Relaxed structures: MgO

A uniaxial stress strained MgO along [001]. Positive strain is tensile. The atoms and the rest of the lattice relaxed, so that the only stress is the imposed one.

MgO (Fm-3m), relaxed in rev-vdW-DF2 (CP2K):
{"group": "Fm-3m", "cell": {"a": 4.236}, "sites": [["Mg", "4a", 0, 0, 0], ["O", "4b", 0, 0, 0.5]]}

MgO (Fm-3m), -1.6% uniaxial strain along [001], relaxed in PBEsol (VASP):
{"group": "I4/mmm", "cell": {"a": 2.988, "c": 4.142}, "sites": [["Mg", "2a", 0, 0, 0], ["O", "2b", 0, 0, 0.5]]}

MgO (Fm-3m), -1.6% uniaxial strain along [001], relaxed in LAK (VASP):
{"group": "I4/mmm", "cell": {"a": 2.985, "c": 4.136}, "sites": [["Mg", "2a", 0, 0, 0], ["O", "2b", 0, 0, 0.5]]}

MgO (Fm-3m), -1.6% uniaxial strain along [001], relaxed in rev-vdW-DF2 (CP2K):
{"group": "I4/mmm", "cell": {"a": 3.007, "c": 4.169}, "sites": [["Mg", "2a", 0, 0, 0], ["O", "2b", 0, 0, 0.5]]}

MgO (Fm-3m), -0.8% uniaxial strain along [001], relaxed in PBEsol (VASP):
{"group": "I4/mmm", "cell": {"a": 2.982, "c": 4.176}, "sites": [["Mg", "2a", 0, 0, 0], ["O", "2b", 0, 0, 0.5]]}

MgO (Fm-3m), -0.8% uniaxial strain along [001], relaxed in LAK (VASP):
{"group": "I4/mmm", "cell": {"a": 2.978, "c": 4.17}, "sites": [["Mg", "2a", 0, 0, 0], ["O", "2b", 0, 0, 0.5]]}

MgO (Fm-3m), -0.8% uniaxial strain along [001], relaxed in rev-vdW-DF2 (CP2K):
{"group": "I4/mmm", "cell": {"a": 3.001, "c": 4.203}, "sites": [["Mg", "2a", 0, 0, 0], ["O", "2b", 0, 0, 0.5]]}

MgO (Fm-3m), +0.8% uniaxial strain along [001], relaxed in PBEsol (VASP):
{"group": "I4/mmm", "cell": {"a": 2.971, "c": 4.243}, "sites": [["Mg", "2a", 0, 0, 0], ["O", "2b", 0, 0, 0.5]]}

MgO (Fm-3m), +0.8% uniaxial strain along [001], relaxed in LAK (VASP):
{"group": "I4/mmm", "cell": {"a": 2.967, "c": 4.237}, "sites": [["Mg", "2a", 0, 0, 0], ["O", "2b", 0, 0, 0.5]]}

MgO (Fm-3m), +0.8% uniaxial strain along [001], relaxed in rev-vdW-DF2 (CP2K):
{"group": "I4/mmm", "cell": {"a": 2.99, "c": 4.27}, "sites": [["Mg", "2a", 0, 0, 0], ["O", "2b", 0, 0, 0.5]]}

MgO (Fm-3m), +1.6% uniaxial strain along [001], relaxed in PBEsol (VASP):
{"group": "I4/mmm", "cell": {"a": 2.966, "c": 4.277}, "sites": [["Mg", "2a", 0, 0, 0], ["O", "2b", 0, 0, 0.5]]}

MgO (Fm-3m), +1.6% uniaxial strain along [001], relaxed in LAK (VASP):
{"group": "I4/mmm", "cell": {"a": 2.961, "c": 4.27}, "sites": [["Mg", "2a", 0, 0, 0], ["O", "2b", 0, 0, 0.5]]}

MgO (Fm-3m), +1.6% uniaxial strain along [001], relaxed in rev-vdW-DF2 (CP2K):
{"group": "I4/mmm", "cell": {"a": 2.985, "c": 4.304}, "sites": [["Mg", "2a", 0, 0, 0], ["O", "2b", 0, 0, 0.5]]}

MgO (Fm-3m), +1.6% uniaxial strain along [001], other dimensions held, relaxed in PBEsol (VASP):
{"group": "I4/mmm", "cell": {"a": 2.977, "c": 4.277}, "sites": [["Mg", "2a", 0, 0, 0], ["O", "2b", 0, 0, 0.5]]}

MgO (Fm-3m), +1.6% uniaxial strain along [001], other dimensions held, relaxed in LAK (VASP):
{"group": "I4/mmm", "cell": {"a": 2.972, "c": 4.27}, "sites": [["Mg", "2a", 0, 0, 0], ["O", "2b", 0, 0, 0.5]]}

MgO (Fm-3m), +1.6% uniaxial strain along [001], other dimensions held, relaxed in rev-vdW-DF2 (CP2K):
{"group": "I4/mmm", "cell": {"a": 2.996, "c": 4.304}, "sites": [["Mg", "2a", 0, 0, 0], ["O", "2b", 0, 0, 0.5]]}
